Relaxed structures: La2YLuO6

Films of La2YLuO6 with (010) faces were cut to different thicknesses. Each has the bulk's composition, and bare surfaces. Indices refer to the conventional cell of the ordered crystal (Cm). On the hexagonal axes of the simpler crystal in which Lu and Y aren't told apart, (010) is of the type {11-20}. The in-plane lattice was held at the bulk's, and all atoms relaxed.

La2YLuO6 (Cm), relaxed in PBE (VASP):
{"group": "Cm", "cell": {"a": 13.641, "b": 3.814, "c": 6.519, "beta": 117.94}, "sites": [["La", "2a", 0.1131, 0, 0.116], ["La", "2a", 0.1148, 0.5, 0.6162], ["Lu", "2a", 0.3641, 0, 0.0268], ["O", "2a", 0.0018, 0, 0.3405], ["O", "2a", 0.1847, 0.5, 0.3499], ["O", "2a", 0.1856, 0, 0.8511], ["O", "2a", 0.3341, 0, 0.3269], ["O", "2a", 0.3349, 0.5, 0.8406], ["O", "2a", 0.4981, 0, 0.8345], ["Y", "2a", 0.3688, 0.5, 0.5308]]}

The (010) surface of La2YLuO6 (Cm), 3.8 Å film, relaxed in PBE (VASP):
20
Lattice="12.0493 -0.0121 0 -0.0456 6.5302 0 0 0 14.9015" pbc="T T F"
O 3.389 3.332 5.863
La 8.007 3.452 6.109
O 5.689 0.722 6.204
O 10.286 3.353 6.503
Y 4.298 5.439 6.532
O 8.581 5.546 6.641
La 1.249 3.356 6.82
O 2.081 5.498 6.969
Lu 4.546 2.233 7.195
O 5.837 4.019 7.157
O 11.885 0.748 7.744
Lu 10.548 5.492 7.707
O 8.129 2.226 7.932
La 7.297 0.085 8.081
O 2.58 2.287 8.261
O 4.284 0.094 8.399
Y 10.345 2.168 8.37
O 11.691 3.981 8.697
La 2.005 0.193 8.792
O 9.436 0.061 9.038

The (010) surface of La2YLuO6 (Cm), 5.7 Å film, relaxed in PBE (VASP):
30
Lattice="12.0493 -0.0121 0 -0.0456 6.5302 0 0 0 16.8031" pbc="T T F"
O 8.007 5.414 6.123
O 2.139 5.546 6.142
La 7.684 3.175 6.531
La 1.801 3.344 6.529
O 10.058 3.527 6.538
Lu 10.082 5.611 6.501
Y 4.246 5.767 6.46
O 4.091 3.621 6.58
O 11.594 0.755 6.933
O 5.772 1.082 6.898
O 8.47 2.001 8.402
O 2.488 2.117 8.402
Lu 4.701 2.345 8.402
Y 10.678 2.283 8.402
O 6.478 3.962 8.402
O 0.554 4.056 8.402
O 9.509 5.861 8.402
O 3.733 6.188 8.402
La 7.199 6.393 8.402
La 1.187 6.463 8.402
O 11.594 0.755 9.871
O 5.772 1.082 9.905
O 4.091 3.621 10.223
La 7.684 3.175 10.272
La 1.801 3.344 10.274
O 10.058 3.527 10.265
Lu 10.082 5.611 10.302
Y 4.246 5.767 10.344
O 8.007 5.414 10.68
O 2.139 5.546 10.661

The (010) surface of La2YLuO6 (Cm), 7.6 Å film, relaxed in PBE (VASP):
40
Lattice="12.0493 -0.0121 0 -0.0456 6.5302 0 0 0 18.7046" pbc="T T F"
La 1.77 3.553 6.159
O 4.092 3.506 6.304
O 2.489 5.685 6.325
O 9.787 3.228 6.505
La 7.492 3.198 6.574
O 8.146 5.402 6.668
O 11.574 0.588 6.867
O 5.888 1.063 6.922
Y 4.612 5.642 6.868
Lu 10.33 5.326 7.009
O 0.178 4.339 7.801
O 2.193 2.222 7.88
Lu 4.394 2.269 8.039
La 1.413 -0.001 8.18
Y 10.402 2.011 8.2
O 8.14 2.122 8.445
O 5.939 4.309 8.378
La 7.37 6.461 8.604
O 4.039 0.095 8.674
O 9.775 6.339 8.76
O 3.773 3.08 9.944
O 10.041 3.354 10.031
La 1.368 3.202 10.101
O 11.986 1.038 10.327
O 2.093 5.393 10.26
La 7.415 3.258 10.524
Y 4.354 5.282 10.505
Lu 10.396 5.528 10.666
O 8.195 5.481 10.825
O 6.225 1.068 10.903
Lu 4.328 2.067 11.696
Y 10.659 2.37 11.836
O 5.526 3.859 11.838
O 11.89 4.322 11.783
O 2.144 2.143 12.036
La 1.445 6.469 12.131
O 3.739 6.5 12.199
O 10.14 0.235 12.4
O 8.536 2.414 12.379
La 7.817 0.282 12.546
